Relaxed structures: CaCrO4

In CaCrO4, a fraction x of the Cr atoms was replaced by Mo. Every composition used one cell of 12 atoms with 2 of these sites, and the atoms and the lattice relaxed.

CaCrO4 (I41/amd), relaxed in TPSS (VASP):
{"group": "I4_1/amd", "origin": 2, "cell": {"a": 7.332, "c": 6.293}, "sites": [["Ca", "4b", 0, 0.25, 0.375], ["Cr", "4a", 0, 0.25, 0.875], ["O", "16h", 0, 0.0701, 0.714]]}

Ca2CrMoO8 (I-4m2), relaxed in PBE (VASP) (doubtful):
{"group": "I-4m2", "cell": {"a": 7.394, "c": 6.494}, "sites": [["Ca", "2a", 0, 0, 0], ["Ca", "2c", 0, 0.5, 0.25], ["Cr", "2d", 0, 0.5, 0.75], ["Mo", "2b", 0, 0, 0.5], ["O", "8i", 0, 0.1873, 0.3285], ["O", "8i", 0, 0.321, 0.904]]}

Ca2CrMoO8 (I-4m2), relaxed in TPSS (VASP) (doubtful):
{"group": "I-4m2", "cell": {"a": 7.383, "c": 6.476}, "sites": [["Ca", "2a", 0, 0, 0], ["Ca", "2c", 0, 0.5, 0.25], ["Cr", "2d", 0, 0.5, 0.75], ["Mo", "2b", 0, 0, 0.5], ["O", "8i", 0, 0.1878, 0.3274], ["O", "8i", 0, 0.3201, 0.905]]}

CaMoO4 (I41/amd), relaxed in TPSS (VASP):
{"group": "I4_1/amd", "origin": 2, "cell": {"a": 7.431, "c": 6.656}, "sites": [["Ca", "4b", 0, 0.25, 0.375], ["Mo", "4a", 0, 0.25, 0.875], ["O", "16h", 0, 0.0613, 0.7097]]}
